Crystal record: Be4SeTe3 (P-4m2)

Be4SeTe3 was modelled from Mg4SeTe3 (P-4m2) by replacing Mg by Zn, then replacing Zn by Be.

How was it computed?
PBEsol: plane-wave DFT (VASP), gave the structure
G0W0@PBE: many-body GW (VASP), at the PBEsol geometry
PET-OMAD-S: machine-learned potential, relaxed for itself
rSCAN: meta-GGA DFT (GPAW), at the PBEsol geometry

Computing times, on virtual CPUs of a shared server
Method | k-points | One run
PBEsol (VASP) | 7×7×3 | not given
rSCAN (GPAW) | 7×7×3 | 98 s on 2 CPUs
HSE06@PBE (GPAW) | 4×4×1 | 18 s on 2 CPUs
G0W0@PBE (VASP) | 3×3×1 | not given
PET-OMAD-S | n/a | under 1 s on 1 CPU
One run is the wall time to compute the 8-atom cell from scratch, at fixed geometry with those k-points, plus any analysis of its bands, orbitals and charges, which differs between methods.

The G0W0@PBE gap is rough, as its k-mesh is coarse. Spin-orbit coupling is left out of the properties listed below, though the crystal holds Te.

Where are the atoms?
The crystal is tetragonal (P-4m2). Its primitive cell in fractional coordinates:
a, b, c = 3.892, 3.892, 10.964 Å; α, β, γ = 90°, 90°, 90°
Be 0.5 0 0.6099
Be 0 0.5 0.3901
Be 0.5 0 0.1299
Be 0 0.5 0.8701
Se 0 0 0.5
Te 0.5 0.5 0.2595
Te 0 0 0
Te 0.5 0.5 0.7405

What does the calculation predict?
Property | Method and value
Band gap (eV) | PBEsol gives 1.73, G0W0@PBE gives 2.78, rSCAN gives 2.22
Formation energy (eV/atom) | PBEsol gives −0.436, PET-OMAD-S gives −0.441
Volume per atom (Å³) | PBEsol gives 20.76, PET-OMAD-S gives 20.76
Mean static permittivity | PBEsol gives 8.5
Bulk modulus (GPa) | PBEsol gives 64, PET-OMAD-S gives 63
Harmonic-mean electron mass (m_e) | PBEsol gives 0.355, rSCAN gives 0.363

In PBEsol the gap is direct; the valence edge is mainly Te p.

What is known of its stability?
At 0 K, PBEsol finds no imaginary vibration at the zone centre.